Relaxed structures: Ir2InGa

In Ir2InGa, every Ga atom was replaced by Al, Ge, Cd or Pb. Each began in the structure of Ir2InGa, and the atoms and the lattice relaxed within its symmetry.

Ir2InGa (P4/mmm), relaxed in AM05 (VASP):
{"group": "P4/mmm", "cell": {"a": 2.973, "c": 6.829}, "sites": [["Ga", "1d", 0.5, 0.5, 0.5], ["In", "1c", 0.5, 0.5, 0], ["Ir", "2g", 0, 0, 0.2772]]}

Ir2InGa (P4/mmm), relaxed in MS-PBEl (VASP):
{"group": "P4/mmm", "cell": {"a": 2.97, "c": 6.898}, "sites": [["Ga", "1d", 0.5, 0.5, 0.5], ["In", "1c", 0.5, 0.5, 0], ["Ir", "2g", 0, 0, 0.2778]]}

Ir2InGa (P4/mmm), relaxed in vdW-DF-cx (SIESTA):
{"group": "P4/mmm", "cell": {"a": 2.999, "c": 6.869}, "sites": [["Ga", "1d", 0.5, 0.5, 0.5], ["In", "1c", 0.5, 0.5, 0], ["Ir", "2g", 0, 0, 0.2769]]}

Ir2InAl (P4/mmm), relaxed in PBEsol (our DFT code):
{"group": "P4/mmm", "cell": {"a": 2.971, "c": 6.786}, "sites": [["Al", "1d", 0.5, 0.5, 0.5], ["In", "1c", 0.5, 0.5, 0], ["Ir", "2g", 0, 0, 0.2784]]}

Ir2InAl (P4/mmm), relaxed in AM05 (VASP):
{"group": "P4/mmm", "cell": {"a": 2.97, "c": 6.769}, "sites": [["Al", "1d", 0.5, 0.5, 0.5], ["In", "1c", 0.5, 0.5, 0], ["Ir", "2g", 0, 0, 0.278]]}

Ir2InAl (P4/mmm), relaxed in MS-PBEl (VASP):
{"group": "P4/mmm", "cell": {"a": 2.979, "c": 6.782}, "sites": [["Al", "1d", 0.5, 0.5, 0.5], ["In", "1c", 0.5, 0.5, 0], ["Ir", "2g", 0, 0, 0.2783]]}

Ir2InAl (P4/mmm), relaxed in HSE06 (our DFT code):
{"group": "P4/mmm", "cell": {"a": 2.985, "c": 6.73}, "sites": [["Al", "1d", 0.5, 0.5, 0.5], ["In", "1c", 0.5, 0.5, 0], ["Ir", "2g", 0, 0, 0.2797]]}

Ir2InGe (P4/mmm), relaxed in PBEsol (our DFT code):
{"group": "P4/mmm", "cell": {"a": 2.957, "c": 7.048}, "sites": [["Ge", "1d", 0.5, 0.5, 0.5], ["In", "1c", 0.5, 0.5, 0], ["Ir", "2g", 0, 0, 0.2834]]}

Ir2InGe (P4/mmm), relaxed in AM05 (VASP):
{"group": "P4/mmm", "cell": {"a": 2.953, "c": 7.036}, "sites": [["Ge", "1d", 0.5, 0.5, 0.5], ["In", "1c", 0.5, 0.5, 0], ["Ir", "2g", 0, 0, 0.2835]]}

Ir2InGe (P4/mmm), relaxed in MS-PBEl (VASP):
{"group": "P4/mmm", "cell": {"a": 2.958, "c": 7.049}, "sites": [["Ge", "1d", 0.5, 0.5, 0.5], ["In", "1c", 0.5, 0.5, 0], ["Ir", "2g", 0, 0, 0.2844]]}

Ir2InGe (P4/mmm), relaxed in HSE06 (our DFT code):
{"group": "P4/mmm", "cell": {"a": 2.953, "c": 7.081}, "sites": [["Ge", "1d", 0.5, 0.5, 0.5], ["In", "1c", 0.5, 0.5, 0], ["Ir", "2g", 0, 0, 0.2858]]}

Ir2InCd (P4/mmm), relaxed in PBEsol (our DFT code):
{"group": "P4/mmm", "cell": {"a": 3.193, "c": 6.403}, "sites": [["Cd", "1d", 0.5, 0.5, 0.5], ["In", "1c", 0.5, 0.5, 0], ["Ir", "2g", 0, 0, 0.2451]]}

Ir2InCd (P4/mmm), relaxed in AM05 (VASP):
{"group": "P4/mmm", "cell": {"a": 3.19, "c": 6.412}, "sites": [["Cd", "1d", 0.5, 0.5, 0.5], ["In", "1c", 0.5, 0.5, 0], ["Ir", "2g", 0, 0, 0.2439]]}

Ir2InCd (P4/mmm), relaxed in MS-PBEl (VASP):
{"group": "P4/mmm", "cell": {"a": 3.202, "c": 6.436}, "sites": [["Cd", "1d", 0.5, 0.5, 0.5], ["In", "1c", 0.5, 0.5, 0], ["Ir", "2g", 0, 0, 0.2434]]}

Ir2InCd (P4/mmm), relaxed in HSE06 (our DFT code):
{"group": "P4/mmm", "cell": {"a": 3.203, "c": 6.435}, "sites": [["Cd", "1d", 0.5, 0.5, 0.5], ["In", "1c", 0.5, 0.5, 0], ["Ir", "2g", 0, 0, 0.2423]]}

Ir2InPb (P4/mmm), relaxed in PBEsol (our DFT code):
{"group": "P4/mmm", "cell": {"a": 3.106, "c": 7.318}, "sites": [["In", "1c", 0.5, 0.5, 0], ["Ir", "2g", 0, 0, 0.2374], ["Pb", "1d", 0.5, 0.5, 0.5]]}

Ir2InPb (P4/mmm), relaxed in AM05 (VASP):
{"group": "P4/mmm", "cell": {"a": 3.103, "c": 7.301}, "sites": [["In", "1c", 0.5, 0.5, 0], ["Ir", "2g", 0, 0, 0.2379], ["Pb", "1d", 0.5, 0.5, 0.5]]}

Ir2InPb (P4/mmm), relaxed in MS-PBEl (VASP):
{"group": "P4/mmm", "cell": {"a": 3.103, "c": 7.358}, "sites": [["In", "1c", 0.5, 0.5, 0], ["Ir", "2g", 0, 0, 0.2389], ["Pb", "1d", 0.5, 0.5, 0.5]]}

Ir2InPb (P4/mmm), relaxed in HSE06 (our DFT code):
{"group": "P4/mmm", "cell": {"a": 3.097, "c": 7.369}, "sites": [["In", "1c", 0.5, 0.5, 0], ["Ir", "2g", 0, 0, 0.241], ["Pb", "1d", 0.5, 0.5, 0.5]]}

Ir2InPb (P4/mmm), relaxed in vdW-DF-cx (SIESTA):
{"group": "P4/mmm", "cell": {"a": 3.142, "c": 7.276}, "sites": [["In", "1c", 0.5, 0.5, 0], ["Ir", "2g", 0, 0, 0.2346], ["Pb", "1d", 0.5, 0.5, 0.5]]}

Ir2InPb (P4/mmm), held on the lattice of Ir2InGa, relaxed in r2SCAN (our DFT code):
{"group": "P4/mmm", "cell": {"a": 2.987, "c": 6.86}, "sites": [["In", "1c", 0.5, 0.5, 0], ["Ir", "2g", 0, 0, 0.2409], ["Pb", "1d", 0.5, 0.5, 0.5]]}

Ir2InPb (P4/mmm), held on the lattice of Ir2InGa, relaxed in PBEsol (our DFT code):
{"group": "P4/mmm", "cell": {"a": 2.975, "c": 6.845}, "sites": [["In", "1c", 0.5, 0.5, 0], ["Ir", "2g", 0, 0, 0.241], ["Pb", "1d", 0.5, 0.5, 0.5]]}

Ir2InPb (P4/mmm), held on the lattice of Ir2InGa, relaxed in AM05 (VASP):
{"group": "P4/mmm", "cell": {"a": 2.973, "c": 6.829}, "sites": [["In", "1c", 0.5, 0.5, 0], ["Ir", "2g", 0, 0, 0.2412], ["Pb", "1d", 0.5, 0.5, 0.5]]}

Ir2InPb (P4/mmm), held on the lattice of Ir2InGa, relaxed in MS-PBEl (VASP):
{"group": "P4/mmm", "cell": {"a": 2.97, "c": 6.898}, "sites": [["In", "1c", 0.5, 0.5, 0], ["Ir", "2g", 0, 0, 0.2419], ["Pb", "1d", 0.5, 0.5, 0.5]]}

Ir2InPb (P4/mmm), held on the lattice of Ir2InGa, relaxed in HSE06 (our DFT code):
{"group": "P4/mmm", "cell": {"a": 2.99, "c": 6.808}, "sites": [["In", "1c", 0.5, 0.5, 0], ["Ir", "2g", 0, 0, 0.2419], ["Pb", "1d", 0.5, 0.5, 0.5]]}
